Relaxed structures from a DFT study of InAs (F-43m) with Sn on 6.25% of the In sites (1.1×10²¹ cm⁻³); periodic array of neutral dopants, at the undoped r2SCAN+rVV10 lattice

They can include metastable forms, forms that only their symmetry keeps from distorting, and reference structures, such as a clean host or a free molecule. Many lattices were held, and may come from another functional.

A doped cell (In15SnAs16), relaxed in r2SCAN on the undoped crystal's lattice:
{"group": "I-43m", "cell": {"a": 12.165}, "sites": [["As", "8c", 0.1264, 0.1264, 0.1264], ["As", "24g", 0.1247, 0.375, 0.375], ["In", "6b", 0, 0, 0.5], ["In", "24g", 0.0015, 0.2508, 0.7492], ["Sn", "2a", 0, 0, 0]]}
